Orthorhombic W2Ni from first principles

This crystal was modelled from W2Mo (Cmmm; itself made from W by substitution) by replacing Mo by Ni.

How was it computed?
The DFT code relaxed the cell in r2SCAN, with the DFT code's soft PAW datasets, plane waves to 500 eV, Gaussian smearing of 0.1 eV. A copy was also relaxed with the hybrid HSE06, PBEsol and the machine-learned potential MACE-MPA-0.

Computing times, on virtual CPUs of a shared Intel Xeon server
Method | k-points | One run
r2SCAN | 9×9×12 | 93 s on 1 CPU
PBEsol | 9×9×12 | 62 s on 1 CPU
r2SCAN (second run) | 9×9×12 | 69 s on 1 CPU
HSE06 | 7×7×10 | 41 s on 6 CPUs
MACE-MPA-0 | n/a | under 1 s on 1 CPU
One run is the wall time to compute the 6-atom cell from scratch, at fixed geometry with those k-points, plus any analysis of its bands, orbitals and charges, which differs between methods.

The cell's proportions changed by 40% as it relaxed. The properties listed below are for a state with no moment on Ni. HSE06 tends to make a metal's bands too wide and its moments too large, so a GGA is often nearer to measurement. The density of states is a broadened average over interpolated bands, and can be 20% or more from the value at the Fermi level itself.

Where are the atoms?
The crystal is orthorhombic (Cmmm). Its primitive cell in extended XYZ format, in Å:
6
Lattice="1.9146 -5.8269 0 1.9146 5.8269 0 0 0 3.7873" pbc="T T T"
Ni 1.915 -3.789 0
Ni 1.915 3.789 0
W 1.915 1.999 1.894
W 1.915 0 0
W 1.915 -1.999 1.894
W 0 0 1.894

What does the calculation predict?
Property | r2SCAN | HSE06 | PBEsol | MACE-MPA-0
Formation energy (eV/atom) | 0.188 | 0.289 | 0.124 | 0.126
Volume per atom (Å³) | 14.08 | 14.00 | 13.92 | 14.26
Bulk modulus (GPa) | n/a | n/a | 291 | 280
Density of states at E_F (states/eV per atom) | 0.70 | 0.57 | 0.72 | n/a
Shear modulus (GPa) | n/a | n/a | 96 | 69
Debye temperature from elasticity (K) | n/a | n/a | 332 | 283
Highest phonon at Γ (cm⁻¹) | 225 | 228 | 224 | 197

It has no band gap in r2SCAN, and the states at the Fermi level are mainly W d and Ni d. It has none in HSE06 either. The force field EAM has no result, as it relaxes the crystal to another structure.

What is known of its stability?
At 0 K, r2SCAN finds no imaginary vibration at the zone centre. In r2SCAN it is unstable against its elements.